Relaxed structures: DyOF

In DyOF, every Dy atom was replaced by Sc, Lu or Bi. Each began in the structure of DyOF, and the atoms and the lattice relaxed within its symmetry.

DyOF (R-3m), spin-polarized, relaxed in PBEsol:
{"group": "R-3m", "cell": {"a": 3.786, "c": 18.904}, "sites": [["Dy", "6c", 0, 0, 0.2409], ["F", "6c", 0, 0, 0.37], ["O", "6c", 0, 0, 0.1223]]}

DyOF (R-3m), spin-polarized, relaxed in r2SCAN:
{"group": "R-3m", "cell": {"a": 3.806, "c": 19.025}, "sites": [["Dy", "6c", 0, 0, 0.2412], ["F", "6c", 0, 0, 0.3696], ["O", "6c", 0, 0, 0.1219]]}

DyOF (R-3m), spin-polarized, relaxed in HSE06:
{"group": "R-3m", "cell": {"a": 3.818, "c": 19.026}, "sites": [["Dy", "6c", 0, 0, 0.2404], ["F", "6c", 0, 0, 0.3702], ["O", "6c", 0, 0, 0.1222]]}

DyOF (R-3m), spin-polarized, relaxed in HISS:
{"group": "R-3m", "cell": {"a": 3.806, "c": 19.009}, "sites": [["Dy", "6c", 0, 0, 0.2409], ["F", "6c", 0, 0, 0.3699], ["O", "6c", 0, 0, 0.1218]]}

ScOF (R-3m), unstable to distortion according to a learned potential, relaxed in HISS:
{"group": "R-3m", "cell": {"a": 3.539, "c": 17.821}, "sites": [["F", "6c", 0, 0, 0.3705], ["O", "6c", 0, 0, 0.122], ["Sc", "6c", 0, 0, 0.2399]]}

LuOF (R-3m), relaxed in HISS:
{"group": "R-3m", "cell": {"a": 3.724, "c": 18.606}, "sites": [["F", "6c", 0, 0, 0.3693], ["Lu", "6c", 0, 0, 0.241], ["O", "6c", 0, 0, 0.1213]]}

BiOF (R-3m), relaxed in HISS:
{"group": "R-3m", "cell": {"a": 3.974, "c": 20.304}, "sites": [["Bi", "6c", 0, 0, 0.2372], ["F", "6c", 0, 0, 0.3831], ["O", "6c", 0, 0, 0.1301]]}

LuOF (R-3m), held on the lattice of DyOF, relaxed in PBEsol:
{"group": "R-3m", "cell": {"a": 3.786, "c": 18.904}, "sites": [["F", "6c", 0, 0, 0.3707], ["Lu", "6c", 0, 0, 0.2397], ["O", "6c", 0, 0, 0.122]]}

LuOF (R-3m), held on the lattice of DyOF, relaxed in r2SCAN:
{"group": "R-3m", "cell": {"a": 3.806, "c": 19.029}, "sites": [["F", "6c", 0, 0, 0.3704], ["Lu", "6c", 0, 0, 0.2399], ["O", "6c", 0, 0, 0.122]]}

LuOF (R-3m), held on the lattice of DyOF, relaxed in HSE06:
{"group": "R-3m", "cell": {"a": 3.818, "c": 19.027}, "sites": [["F", "6c", 0, 0, 0.3709], ["Lu", "6c", 0, 0, 0.2396], ["O", "6c", 0, 0, 0.1222]]}

LuOF (R-3m), held on the lattice of DyOF, relaxed in HISS:
{"group": "R-3m", "cell": {"a": 3.805, "c": 19.013}, "sites": [["F", "6c", 0, 0, 0.3705], ["Lu", "6c", 0, 0, 0.2399], ["O", "6c", 0, 0, 0.1221]]}
